Computed properties of ScIn3S6 (R32)

This crystal was built from ScIn3S6 (R3) by rearranging the Sc and In atoms into a pattern of space group R32.

We optimised the atoms and lattice with plane-wave HSE06 in VASP, keeping the symmetry. For comparison we relaxed it with r2SCAN (VASP) and the machine-learned potential PET-MAD-S 1.6.

Computing times, on virtual CPUs of a shared Intel Xeon server
Method | k-points | One run
HSE06 (VASP) | 2×2×2 | 10 min on 16 CPUs
r2SCAN (VASP) | 4×4×4 | 3.7 min on 8 CPUs
revTPSS (VASP) | 4×4×4 | 6.4 min on 4 CPUs
TM (VASP) | 4×4×4 | 7.8 min on 4 CPUs
HSE12s (VASP) | 2×2×2 | 7.4 min on 16 CPUs
PET-MAD-S 1.6 | n/a | under 1 s on 1 CPU
One run is the wall time to compute the 20-atom cell from scratch, at fixed geometry with those k-points, plus any analysis of its bands, orbitals and charges, which differs between methods. Semilocal runs correct the energies, forces and stresses of HSE06 (VASP) for a coarse k-mesh, and a single run's time leaves them out.

The formation energy's elemental references include the S8 molecule. The HSE06 k-mesh is coarse, which can put its gap about 0.1 eV off.

data_ScIn3S6
_symmetry_space_group_name_H-M 'R32'
_symmetry_Int_Tables_number 155
_cell_length_a 6.561
_cell_length_b 6.561
_cell_length_c 35.255
_cell_angle_alpha 90
_cell_angle_beta 90
_cell_angle_gamma 120
loop_
_atom_site_label
_atom_site_fract_x
_atom_site_fract_y
_atom_site_fract_z
S1 0.367 0.0358 0.0831
S2 0 0.7029 0.5
S3 0 0.692 0
Sc1 0 0 0.3004
In1 0 0 0.197
In2 0 0 0.4468
In3 0 0 0.0506

Sc has 6 S at 2.55 to 2.64 Å; In has 6 S at 2.55 to 2.71 Å.

Property | HSE06 | r2SCAN | PET-MAD-S 1.6
Band gap (eV) | 2.15 | 1.64 | n/a
Formation energy (eV/atom) | −0.982 | −1.088 | −1.108
Volume per atom (Å³) | 21.91 | 22.09 | 22.07
Bulk modulus (GPa) | n/a | n/a | 81
Harmonic-mean electron mass (m_e) | n/a | 0.195 | n/a

In HSE06 the conduction edge is mainly In s and S s.

At 0 K, PET-MAD-S 1.6 finds no imaginary vibration in a supercell of 80 atoms. In HSE06 another ordering, of space group R-3, lies 10 meV/atom lower.